Trigonal FeInO3 from first principles

FeInO3 was built from FeAlO3 (R32; itself made from Fe2O3 by substitution) by replacing Al by In.

How was it computed?
The DFT code relaxed the cell in PBEsol, with the DFT code's soft PAW datasets, plane waves to 420 eV, Gaussian smearing of 0.1 eV. That geometry also served for the hybrid HSE06. A copy was also relaxed with the machine-learned potential MACE-MPA-0.

Computing times, on virtual CPUs of a shared Intel Xeon (Granite Rapids) server
Method | k-points | One run
PBEsol | 8×8×8 | 2.9 min on 2 CPUs
r2SCAN | 8×8×8 | 2.6 min on 2 CPUs
HSE06 | 4×4×4 | 2.9 min on 2 CPUs
MACE-MPA-0 | n/a | under 1 s on 1 CPU
One run is the wall time to compute the 10-atom cell from scratch, at fixed geometry with those k-points, plus any analysis of its bands, orbitals and charges, which differs between methods.

Bulk FeInO3 was computed with parallel spins. At its relaxed geometry under PBEsol, the lower of two antiparallel starts ends about 270 meV per magnetic atom lower, so the moment, gap and stability given are not the ground state's.

Where are the atoms?
data_FeInO3
_symmetry_space_group_name_H-M 'R32'
_symmetry_Int_Tables_number 155
_cell_length_a 5.315
_cell_length_b 5.315
_cell_length_c 14.038
_cell_angle_alpha 90
_cell_angle_beta 90
_cell_angle_gamma 120
loop_
_atom_site_label
_atom_site_fract_x
_atom_site_fract_y
_atom_site_fract_z
O1 0 0.3191 0
O2 0 0.7187 0.5
In1 0 0 0.1078
Fe1 0 0 0.3937

What is known of its stability?
At 0 K, MACE-MPA-0 finds no imaginary vibration in a supercell of 80 atoms.

What does the calculation predict?
Property | Method and value
Band gap (eV) | PBEsol gives 0.12, HSE06 gives 3.17
Formation energy (eV/atom) | PBEsol gives −1.320
Spin moment per atom (μB) | PBEsol gives 1.00, HSE06 gives 1.00
Volume per atom (Å³) | PBEsol gives 11.45, MACE-MPA-0 gives 11.94
Bulk modulus (GPa) | MACE-MPA-0 gives 168

The PBEsol gap is so narrow that the bands may be crossed or inverted.